Relaxed structures: TiSnPt2S8

In TiSnPt2S8, one S atom in 32 (site 5 of 8) was replaced by P or As. All runs used one cell of 48 atoms, in which the atoms and the lattice relaxed.

P substituting for S (site 5 of 8) in TiSnPt2S8 (P3m1), 1 in 32, spin-polarized, relaxed in r2SCAN+rVV10:
{"group": "P3m1", "cell": {"a": 7.113, "c": 21.683}, "sites": [["P", "1a", 0, 0, 0.4324], ["Pt", "1c", "2/3", "1/3", 0.27], ["Pt", "1c", "2/3", "1/3", 0.4869], ["Pt", "3d", 0.1665, 0.3331, 0.2689], ["Pt", "3d", 0.1667, 0.3335, 0.486], ["S", "1a", 0, 0, 0.2118], ["S", "1a", 0, 0, 0.6749], ["S", "1a", 0, 0, 0.9374], ["S", "1b", "1/3", "2/3", 0.0759], ["S", "1b", "1/3", "2/3", 0.3243], ["S", "1b", "1/3", "2/3", 0.5497], ["S", "1b", "1/3", "2/3", 0.7991], ["S", "3d", 0.0001, 0.5, 0.9374], ["S", "3d", 0.0009, 0.5005, 0.4317], ["S", "3d", 0.001, 0.5005, 0.6751], ["S", "3d", 0.3288, 0.1644, 0.3254], ["S", "3d", 0.3304, 0.1652, 0.5427], ["S", "3d", 0.3334, 0.1667, 0.0758], ["S", "3d", 0.3339, 0.1669, 0.7993], ["S", "3d", 0.5005, 0.0011, 0.2124], ["Sn", "1c", "2/3", "1/3", 0.0064], ["Sn", "3d", 0.1667, 0.3333, 0.0065], ["Ti", "1c", "2/3", "1/3", 0.7333], ["Ti", "3d", 0.1651, 0.3302, 0.7383]]}

P substituting for S (site 5 of 8) in TiSnPt2S8 (P3m1), 1 in 32, spin-polarized, relaxed in rVV10:
{"group": "P3m1", "cell": {"a": 7.241, "c": 21.517}, "sites": [["P", "1a", 0, 0, 0.434], ["Pt", "1c", "2/3", "1/3", 0.2661], ["Pt", "1c", "2/3", "1/3", 0.4896], ["Pt", "3d", 0.1666, 0.3331, 0.4889], ["Pt", "3d", 0.1666, 0.3332, 0.2651], ["S", "1a", 0, 0, 0.2068], ["S", "1a", 0, 0, 0.6753], ["S", "1a", 0, 0, 0.9353], ["S", "1b", "1/3", "2/3", 0.0775], ["S", "1b", "1/3", "2/3", 0.3222], ["S", "1b", "1/3", "2/3", 0.554], ["S", "1b", "1/3", "2/3", 0.8004], ["S", "3d", 0.0002, 0.5001, 0.9352], ["S", "3d", 0.0012, 0.5006, 0.433], ["S", "3d", 0.0013, 0.5007, 0.6757], ["S", "3d", 0.3294, 0.1647, 0.3231], ["S", "3d", 0.3306, 0.1653, 0.5467], ["S", "3d", 0.3335, 0.1668, 0.8011], ["S", "3d", 0.3336, 0.1668, 0.0774], ["S", "3d", 0.5004, 0.0008, 0.2074], ["Sn", "1c", "2/3", "1/3", 0.006], ["Sn", "3d", 0.1667, 0.3333, 0.0062], ["Ti", "1c", "2/3", "1/3", 0.7304], ["Ti", "3d", 0.163, 0.326, 0.741]]}

As substituting for S (site 5 of 8) in TiSnPt2S8 (P3m1), 1 in 32, relaxed in r2SCAN+rVV10:
{"group": "P3m1", "cell": {"a": 7.123, "c": 21.707}, "sites": [["As", "1a", 0, 0, 0.4275], ["Pt", "1c", "2/3", "1/3", 0.2687], ["Pt", "1c", "2/3", "1/3", 0.4878], ["Pt", "3d", 0.1666, 0.3332, 0.2677], ["Pt", "3d", 0.1687, 0.3374, 0.4877], ["S", "1a", 0, 0, 0.2108], ["S", "1a", 0, 0, 0.6756], ["S", "1a", 0, 0, 0.9373], ["S", "1b", "1/3", "2/3", 0.0755], ["S", "1b", "1/3", "2/3", 0.3233], ["S", "1b", "1/3", "2/3", 0.5528], ["S", "1b", "1/3", "2/3", 0.7994], ["S", "3d", 0.0001, 0.5, 0.9373], ["S", "3d", 0.0012, 0.5006, 0.6758], ["S", "3d", 0.002, 0.501, 0.4332], ["S", "3d", 0.3293, 0.1646, 0.324], ["S", "3d", 0.33, 0.165, 0.5433], ["S", "3d", 0.3334, 0.1667, 0.0754], ["S", "3d", 0.334, 0.167, 0.7996], ["S", "3d", 0.5003, 0.0006, 0.2114], ["Sn", "1c", "2/3", "1/3", 0.0061], ["Sn", "3d", 0.1667, 0.3333, 0.0062], ["Ti", "1c", "2/3", "1/3", 0.7334], ["Ti", "3d", 0.1649, 0.3298, 0.7389]]}

As substituting for S (site 5 of 8) in TiSnPt2S8 (P3m1), 1 in 32, relaxed in rVV10:
{"group": "P3m1", "cell": {"a": 7.253, "c": 21.544}, "sites": [["As", "1a", 0, 0, 0.4283], ["Pt", "1c", "2/3", "1/3", 0.2649], ["Pt", "1c", "2/3", "1/3", 0.4905], ["Pt", "3d", 0.1667, 0.3333, 0.264], ["Pt", "3d", 0.1687, 0.3374, 0.4906], ["S", "1a", 0, 0, 0.2058], ["S", "1a", 0, 0, 0.6761], ["S", "1a", 0, 0, 0.9352], ["S", "1b", "1/3", "2/3", 0.077], ["S", "1b", "1/3", "2/3", 0.3212], ["S", "1b", "1/3", "2/3", 0.5574], ["S", "1b", "1/3", "2/3", 0.8009], ["S", "3d", 0.0002, 0.5001, 0.9351], ["S", "3d", 0.0015, 0.5007, 0.6766], ["S", "3d", 0.0024, 0.5012, 0.4345], ["S", "3d", 0.3298, 0.1649, 0.3217], ["S", "3d", 0.3299, 0.165, 0.5473], ["S", "3d", 0.3335, 0.1668, 0.8016], ["S", "3d", 0.3336, 0.1668, 0.0769], ["S", "3d", 0.5002, 0.0004, 0.2064], ["Sn", "1c", "2/3", "1/3", 0.0056], ["Sn", "3d", 0.1667, 0.3333, 0.0058], ["Ti", "1c", "2/3", "1/3", 0.731], ["Ti", "3d", 0.163, 0.3259, 0.7416]]}
